Relaxed structures: ZnTiN2

In ZnTiN2, one Ti atom in 8 was replaced by V or In. All runs used one cell of 32 atoms, in which the atoms and the lattice relaxed.

ZnTiN2 (Pna21), relaxed in r2SCAN+D3(BJ)-ATM:
{"group": "Pna2_1", "cell": {"a": 5.641, "b": 6.51, "c": 5.172}, "sites": [["N", "4a", 0.071, 0.615, 0.6304], ["N", "4a", 0.0893, 0.1346, 0.6067], ["Ti", "4a", 0.0837, 0.6258, 0.0017], ["Zn", "4a", 0.0868, 0.1239, 0.0009]]}

V substituting for Ti in ZnTiN2 (Pna21), 1 in 8, spin-polarized, relaxed in r2SCAN:
32
Lattice="-5.6404 0.0064 -5.179 5.6544 0.0039 -5.1942 0.0085 -6.5005 -5.1802" pbc="T T T"
Ti -0.448 -4.048 -12.957
N 0.527 -5.609 -12.408
Zn 0.501 -5.699 -10.362
Zn -2.317 -4.056 -10.365
Zn 3.33 -4.046 -10.373
Ti 0.48 -2.423 -10.357
N 2.324 -2.37 -9.814
N -0.502 -0.861 -9.814
N -3.204 -5.758 -9.691
N 2.434 -5.746 -9.693
N -0.387 -3.992 -9.674
Ti -3.28 -5.676 -7.767
Ti 2.364 -5.68 -7.769
Zn -3.317 -2.443 -7.784
Zn 2.349 -2.436 -7.772
Zn -0.471 -0.798 -7.768
Ti -0.451 -4.052 -7.746
N 0.519 -5.621 -7.217
N -2.307 -4.114 -7.222
N 3.344 -4.123 -7.229
N -5.234 -2.491 -7.082
N 0.424 -2.482 -7.063
N -2.414 -0.75 -7.111
N 3.24 -0.735 -7.104
Zn 0.498 -5.687 -5.176
V 0.485 -2.437 -5.174
Ti -2.343 -0.828 -5.187
Ti 3.293 -0.813 -5.182
N 2.289 -2.387 -4.669
N -0.492 -0.916 -4.642
N -0.389 -3.961 -4.511
Zn -0.484 -0.802 -2.597

V substituting for Ti in ZnTiN2 (Pna21), 1 in 8, spin-polarized, relaxed in PBEsol:
32
Lattice="-5.6161 0.0061 -5.1597 5.6228 0.0046 -5.167 0.0042 -6.4712 -5.1567" pbc="T T T"
Ti -0.456 -4.025 -12.909
N 0.507 -5.584 -12.352
Zn 0.496 -5.664 -10.319
Zn -2.312 -4.033 -10.322
Zn 3.308 -4.029 -10.324
Ti 0.469 -2.414 -10.308
N 2.31 -2.364 -9.766
N -0.506 -0.855 -9.767
N -3.192 -5.727 -9.65
N 2.416 -5.716 -9.649
N -0.399 -3.978 -9.626
Ti -3.271 -5.652 -7.732
Ti 2.347 -5.656 -7.729
Ti -0.46 -4.037 -7.709
Zn -3.308 -2.43 -7.746
Zn 2.326 -2.427 -7.738
Zn -0.482 -0.788 -7.738
N 0.507 -5.604 -7.183
N -2.308 -4.093 -7.186
N 3.32 -4.097 -7.193
N -5.215 -2.476 -7.055
N -2.403 -0.751 -7.074
N 3.22 -0.739 -7.072
N 0.414 -2.464 -7.023
Zn 0.499 -5.671 -5.155
V 0.475 -2.424 -5.164
Ti -2.327 -0.825 -5.157
Ti 3.269 -0.815 -5.154
N 2.258 -2.378 -4.631
N -0.467 -0.91 -4.628
N -0.375 -3.943 -4.513
Zn -0.486 -0.801 -2.587

V substituting for Ti in ZnTiN2 (Pna21), 1 in 8, spin-polarized, relaxed in r2SCAN+D3(BJ)-ATM:
32
Lattice="-5.6283 0.0065 -5.1625 5.6424 0.004 -5.1777 0.0085 -6.4859 -5.1636" pbc="T T T"
Ti -0.448 -4.038 -12.915
N 0.525 -5.597 -12.368
Zn 0.499 -5.686 -10.328
Zn -2.311 -4.048 -10.331
Zn 3.322 -4.037 -10.339
Ti 0.48 -2.418 -10.323
N 2.32 -2.367 -9.782
N -0.499 -0.857 -9.782
N -3.199 -5.743 -9.662
N 2.427 -5.732 -9.664
N -0.387 -3.985 -9.645
Zn -3.31 -2.438 -7.759
Ti -3.274 -5.663 -7.741
Ti 2.358 -5.667 -7.743
Ti -0.451 -4.043 -7.72
Zn 2.344 -2.431 -7.747
Zn -0.47 -0.796 -7.742
N 0.516 -5.61 -7.193
N -2.304 -4.102 -7.198
N 3.336 -4.112 -7.206
N -5.221 -2.483 -7.062
N -2.408 -0.75 -7.091
N 3.235 -0.735 -7.083
N 0.425 -2.474 -7.042
Zn 0.496 -5.674 -5.158
V 0.485 -2.431 -5.157
Ti -2.337 -0.826 -5.17
Ti 3.286 -0.811 -5.165
N 2.286 -2.384 -4.653
N -0.489 -0.912 -4.627
N -0.39 -3.954 -4.499
Zn -0.483 -0.8 -2.587

In substituting for Ti in ZnTiN2 (Pna21), 1 in 8, spin-polarized, relaxed in r2SCAN:
32
Lattice="-5.6976 0.011 -5.1872 5.7044 -0.0084 -5.1946 0.0146 -6.5776 -5.1893" pbc="T T T"
Ti -0.47 -4.134 -12.923
N 0.543 -5.706 -12.407
Zn 0.499 -5.762 -10.361
Zn 3.348 -4.151 -10.366
Zn -2.343 -4.11 -10.363
Ti 0.5 -2.457 -10.386
N 2.372 -2.419 -9.88
N -0.485 -0.886 -9.863
N -0.386 -4.043 -9.77
N -3.273 -5.799 -9.682
N 2.433 -5.849 -9.698
Ti -3.31 -5.744 -7.756
Ti 2.384 -5.749 -7.777
Ti -0.46 -4.119 -7.848
Zn 2.38 -2.486 -7.828
Zn -0.477 -0.796 -7.816
Zn -3.291 -2.462 -7.715
N 0.413 -2.532 -7.327
N 0.538 -5.662 -7.221
N -2.307 -4.185 -7.224
N 3.351 -4.178 -7.223
N -5.271 -2.51 -7.12
N 3.236 -0.773 -7.105
N -2.413 -0.715 -7.107
Zn 0.493 -5.754 -5.172
In 0.478 -2.46 -5.181
Ti -2.392 -0.787 -5.172
Ti 3.349 -0.832 -5.176
N 2.505 -2.413 -4.57
N -0.606 -0.746 -4.564
N -0.491 -4.186 -4.419
Zn -0.499 -0.793 -2.54

In substituting for Ti in ZnTiN2 (Pna21), 1 in 8, spin-polarized, relaxed in PBEsol:
32
Lattice="-5.6727 0.0094 -5.1615 5.6809 -0.009 -5.1704 0.0147 -6.5518 -5.1657" pbc="T T T"
Ti -0.467 -4.119 -12.854
N 0.539 -5.69 -12.346
Zn 0.5 -5.74 -10.311
Zn -2.333 -4.097 -10.315
Zn 3.336 -4.139 -10.318
Ti 0.501 -2.447 -10.335
N 2.368 -2.418 -9.834
N -0.478 -0.88 -9.813
N 2.423 -5.824 -9.656
N -0.386 -4.032 -9.731
N -3.259 -5.774 -9.638
Ti -0.461 -4.107 -7.815
Zn 2.371 -2.477 -7.797
Zn -0.477 -0.791 -7.779
Ti -3.296 -5.722 -7.716
Ti 2.373 -5.726 -7.739
Zn -3.279 -2.452 -7.678
N 0.412 -2.521 -7.303
N 0.533 -5.643 -7.186
N -2.299 -4.165 -7.188
N 3.333 -4.158 -7.189
N -5.247 -2.497 -7.086
N 3.222 -0.776 -7.074
N -2.4 -0.717 -7.073
In 0.478 -2.452 -5.161
Zn 0.495 -5.73 -5.15
Ti -2.382 -0.787 -5.145
Ti 3.338 -0.83 -5.149
N 2.498 -2.408 -4.546
N -0.6 -0.739 -4.537
N -0.49 -4.175 -4.399
Zn -0.499 -0.79 -2.522

In substituting for Ti in ZnTiN2 (Pna21), 1 in 8, spin-polarized, relaxed in r2SCAN+D3(BJ)-ATM:
32
Lattice="-5.6857 0.0113 -5.1693 5.6921 -0.0085 -5.1762 0.0146 -6.5634 -5.171" pbc="T T T"
Ti -0.47 -4.125 -12.875
N 0.54 -5.695 -12.363
Zn 0.498 -5.75 -10.325
Zn -2.34 -4.102 -10.326
Zn 3.341 -4.143 -10.329
Ti 0.499 -2.45 -10.348
N 2.369 -2.416 -9.845
N -0.483 -0.881 -9.829
N -3.268 -5.785 -9.651
N 2.427 -5.835 -9.667
N -0.388 -4.036 -9.74
Ti -0.461 -4.111 -7.821
Zn 2.375 -2.48 -7.8
Zn -0.477 -0.793 -7.788
Ti -3.304 -5.731 -7.728
Ti 2.377 -5.737 -7.749
Zn -3.285 -2.456 -7.685
N 0.413 -2.526 -7.305
N 0.535 -5.651 -7.195
N -2.304 -4.174 -7.198
N 3.341 -4.167 -7.197
N -5.259 -2.502 -7.097
N 3.23 -0.773 -7.083
N -2.407 -0.715 -7.085
Zn 0.493 -5.741 -5.154
In 0.478 -2.454 -5.163
Ti -2.386 -0.786 -5.153
Ti 3.343 -0.83 -5.157
N 2.5 -2.41 -4.552
N -0.603 -0.743 -4.547
N -0.491 -4.177 -4.405
Zn -0.498 -0.791 -2.529
